Relaxed structures: HfSi

Biaxial strain was applied to HfSi in the (001) plane. Positive strain is tensile. The atoms and the rest of the lattice relaxed, so that the only stress is the imposed one.

HfSi (Pnma), +0.5% biaxial strain in the (001) plane, relaxed in PBEsol (GPAW):
{"group": "Pnma", "cell": {"a": 6.872, "b": 3.785, "c": 5.198}, "sites": [["Hf", "4c", 0.1763, 0.25, 0.1268], ["Si", "4c", 0.0429, 0.25, 0.6407]]}

HfSi (Pnma), +1% biaxial strain in the (001) plane, relaxed in PBEsol (GPAW):
{"group": "Pnma", "cell": {"a": 6.907, "b": 3.804, "c": 5.184}, "sites": [["Hf", "4c", 0.1772, 0.25, 0.1274], ["Si", "4c", 0.0426, 0.25, 0.6412]]}

HfSi (Pnma), +1.5% biaxial strain in the (001) plane, relaxed in PBEsol (GPAW):
{"group": "Pnma", "cell": {"a": 6.941, "b": 3.823, "c": 5.171}, "sites": [["Hf", "4c", 0.178, 0.25, 0.128], ["Si", "4c", 0.0423, 0.25, 0.6417]]}

HfSi (Pnma), +1.5% biaxial strain in the (001) plane, other dimensions held, relaxed in PBEsol (GPAW):
{"group": "Pnma", "cell": {"a": 6.941, "b": 3.823, "c": 5.212}, "sites": [["Hf", "4c", 0.1772, 0.25, 0.1275], ["Si", "4c", 0.0427, 0.25, 0.6414]]}
